Relaxed structures: HfTiNi2Cu2In2

In HfTiNi2Cu2In2, one In atom in 8 (site 1 of 2) was replaced by Sn or Tl. All runs used one cell of 32 atoms, in which the atoms and the lattice relaxed.

HfTiNi2Cu2In2 (P-4m2), relaxed in r2SCAN:
{"group": "P-4m2", "cell": {"a": 4.387, "c": 6.216}, "sites": [["Cu", "2g", 0, 0.5, 0.7389], ["Hf", "1a", 0, 0, 0], ["In", "1b", 0.5, 0.5, 0], ["In", "1d", 0, 0, 0.5], ["Ni", "2g", 0, 0.5, 0.2587], ["Ti", "1c", 0.5, 0.5, 0.5]]}

HfTiNi2Cu2In2 (P-4m2), relaxed in PBEsol:
{"group": "P-4m2", "cell": {"a": 4.365, "c": 6.181}, "sites": [["Cu", "2g", 0, 0.5, 0.7392], ["Hf", "1a", 0, 0, 0], ["In", "1b", 0.5, 0.5, 0], ["In", "1d", 0, 0, 0.5], ["Ni", "2g", 0, 0.5, 0.2586], ["Ti", "1c", 0.5, 0.5, 0.5]]}

HfTiNi2Cu2In2 (P-4m2), relaxed in HSE06:
{"group": "P-4m2", "cell": {"a": 4.397, "c": 6.231}, "sites": [["Cu", "2g", 0, 0.5, 0.738], ["Hf", "1a", 0, 0, 0], ["In", "1b", 0.5, 0.5, 0], ["In", "1d", 0, 0, 0.5], ["Ni", "2g", 0, 0.5, 0.2594], ["Ti", "1c", 0.5, 0.5, 0.5]]}

HfTiNi2Cu2In2 (P-4m2), relaxed in HISS:
{"group": "P-4m2", "cell": {"a": 4.38, "c": 6.208}, "sites": [["Cu", "2g", 0, 0.5, 0.7377], ["Hf", "1a", 0, 0, 0], ["In", "1b", 0.5, 0.5, 0], ["In", "1d", 0, 0, 0.5], ["Ni", "2g", 0, 0.5, 0.26], ["Ti", "1c", 0.5, 0.5, 0.5]]}

Sn substituting for In (site 1 of 2) in HfTiNi2Cu2In2 (P-4m2), 1 in 8, relaxed in r2SCAN:
{"group": "I-4m2", "cell": {"a": 8.773, "c": 12.435}, "sites": [["Cu", "8i", 0, 0.2491, 0.6301], ["Cu", "8i", 0, 0.2523, 0.1316], ["Hf", "8g", 0.2499, 0.2499, 0.5], ["In", "2b", 0, 0, 0.5], ["In", "4f", 0, 0.5, 0.5007], ["In", "8h", 0.2493, 0.2507, 0.75], ["Ni", "8i", 0, 0.2463, 0.8723], ["Ni", "8i", 0, 0.2499, 0.3708], ["Sn", "2a", 0, 0, 0], ["Ti", "2c", 0, 0.5, 0.25], ["Ti", "2d", 0, 0.5, 0.75], ["Ti", "4e", 0, 0, 0.2501]]}

Sn substituting for In (site 1 of 2) in HfTiNi2Cu2In2 (P-4m2), 1 in 8, relaxed in PBEsol:
{"group": "I-4m2", "cell": {"a": 8.729, "c": 12.368}, "sites": [["Cu", "8i", 0, 0.2492, 0.6299], ["Cu", "8i", 0, 0.2523, 0.1315], ["Hf", "8g", 0.2499, 0.2499, 0.5], ["In", "2b", 0, 0, 0.5], ["In", "4f", 0, 0.5, 0.5007], ["In", "8h", 0.2493, 0.2507, 0.75], ["Ni", "8i", 0, 0.2464, 0.8723], ["Ni", "8i", 0, 0.2499, 0.3708], ["Sn", "2a", 0, 0, 0], ["Ti", "2c", 0, 0.5, 0.25], ["Ti", "2d", 0, 0.5, 0.75], ["Ti", "4e", 0, 0, 0.2501]]}

Sn substituting for In (site 1 of 2) in HfTiNi2Cu2In2 (P-4m2), 1 in 8, relaxed in HSE06:
{"group": "I-4m2", "cell": {"a": 8.789, "c": 12.47}, "sites": [["Cu", "8i", 0, 0.2492, 0.6305], ["Cu", "8i", 0, 0.252, 0.132], ["Hf", "8g", 0.2499, 0.2499, 0.5], ["In", "2b", 0, 0, 0.5], ["In", "4f", 0, 0.5, 0.5006], ["In", "8h", 0.2493, 0.2507, 0.75], ["Ni", "8i", 0, 0.2456, 0.8722], ["Ni", "8i", 0, 0.2497, 0.3705], ["Sn", "2a", 0, 0, 0], ["Ti", "2c", 0, 0.5, 0.25], ["Ti", "2d", 0, 0.5, 0.75], ["Ti", "4e", 0, 0, 0.2502]]}

Tl substituting for In (site 1 of 2) in HfTiNi2Cu2In2 (P-4m2), 1 in 8, relaxed in r2SCAN:
{"group": "I-4m2", "cell": {"a": 8.781, "c": 12.447}, "sites": [["Cu", "8i", 0, 0.2501, 0.6304], ["Cu", "8i", 0, 0.2535, 0.132], ["Hf", "8g", 0.2499, 0.2499, 0], ["In", "2b", 0, 0, 0.5], ["In", "4f", 0, 0.5, 0.0001], ["In", "8h", 0.2499, 0.2501, 0.75], ["Ni", "8i", 0, 0.2495, 0.3708], ["Ni", "8i", 0, 0.2546, 0.869], ["Ti", "2c", 0, 0.5, 0.25], ["Ti", "2d", 0, 0.5, 0.75], ["Ti", "4e", 0, 0, 0.2501], ["Tl", "2a", 0, 0, 0]]}

Tl substituting for In (site 1 of 2) in HfTiNi2Cu2In2 (P-4m2), 1 in 8, relaxed in PBEsol:
{"group": "I-4m2", "cell": {"a": 8.737, "c": 12.377}, "sites": [["Cu", "8i", 0, 0.2501, 0.6303], ["Cu", "8i", 0, 0.2534, 0.1318], ["Hf", "8g", 0.2499, 0.2499, 0], ["In", "2b", 0, 0, 0.5], ["In", "4f", 0, 0.5, 0.0002], ["In", "8h", 0.25, 0.25, 0.75], ["Ni", "8i", 0, 0.2495, 0.3709], ["Ni", "8i", 0, 0.2545, 0.8691], ["Ti", "2c", 0, 0.5, 0.25], ["Ti", "2d", 0, 0.5, 0.75], ["Ti", "4e", 0, 0, 0.25], ["Tl", "2a", 0, 0, 0]]}

Tl substituting for In (site 1 of 2) in HfTiNi2Cu2In2 (P-4m2), 1 in 8, relaxed in HSE06:
{"group": "I-4m2", "cell": {"a": 8.8, "c": 12.476}, "sites": [["Cu", "8i", 0, 0.2501, 0.6308], ["Cu", "8i", 0, 0.2528, 0.1322], ["Hf", "8g", 0.2499, 0.2499, 0], ["In", "2b", 0, 0, 0.5], ["In", "4f", 0, 0.5, 0.0001], ["In", "8h", 0.2499, 0.2501, 0.75], ["Ni", "8i", 0, 0.2495, 0.3705], ["Ni", "8i", 0, 0.2541, 0.8688], ["Ti", "2c", 0, 0.5, 0.25], ["Ti", "2d", 0, 0.5, 0.75], ["Ti", "4e", 0, 0, 0.2502], ["Tl", "2a", 0, 0, 0]]}

Tl substituting for In (site 1 of 2) in HfTiNi2Cu2In2 (P-4m2), 1 in 8, relaxed in HISS:
{"group": "I-4m2", "cell": {"a": 8.766, "c": 12.43}, "sites": [["Cu", "8i", 0, 0.2502, 0.631], ["Cu", "8i", 0, 0.2526, 0.1323], ["Hf", "8g", 0.2499, 0.2499, 0], ["In", "2b", 0, 0, 0.5], ["In", "4f", 0, 0.5, 0.0002], ["In", "8h", 0.25, 0.25, 0.75], ["Ni", "8i", 0, 0.2496, 0.3702], ["Ni", "8i", 0, 0.2541, 0.8685], ["Ti", "2c", 0, 0.5, 0.25], ["Ti", "2d", 0, 0.5, 0.75], ["Ti", "4e", 0, 0, 0.2502], ["Tl", "2a", 0, 0, 0]]}
